Relaxed structures: ZrGeO4

Films of ZrGeO4 with (001) faces were cut to different thicknesses. Each has the bulk's composition, and bare surfaces. The in-plane lattice was held at the bulk's, and all atoms relaxed.

The (001) surface of ZrGeO4 (I41/a), 13.2 Å film, relaxed in PBEsol (Quantum ESPRESSO):
30
Lattice="4.868 0 0 0 4.868 0 0 0 25.2844" pbc="T T F"
O 3.628 1.384 6.478
O 1.24 3.484 6.478
Ge 0 2.434 7.215
Zr 2.434 0 7.434
O 0.894 1.187 8.163
O 3.974 3.682 8.163
O 3.285 1.107 9.172
O 1.583 3.761 9.172
Zr 0 0 9.997
Ge 2.434 2.434 9.998
O 1.125 1.583 10.859
O 3.743 3.285 10.859
O 3.742 0.848 11.781
O 1.126 4.021 11.781
Ge 2.434 0 12.642
Zr 0 2.434 12.642
O 1.586 1.308 13.503
O 3.282 3.56 13.503
O 4.017 1.309 14.426
O 0.851 3.559 14.426
Ge 0 0 15.287
Zr 2.434 2.434 15.287
O 1.327 0.851 16.112
O 3.541 4.017 16.112
O 3.621 1.54 17.121
O 1.247 3.328 17.121
Zr 2.434 0 17.85
Ge 0 2.434 18.069
O 1.05 1.194 18.807
O 3.818 3.674 18.807
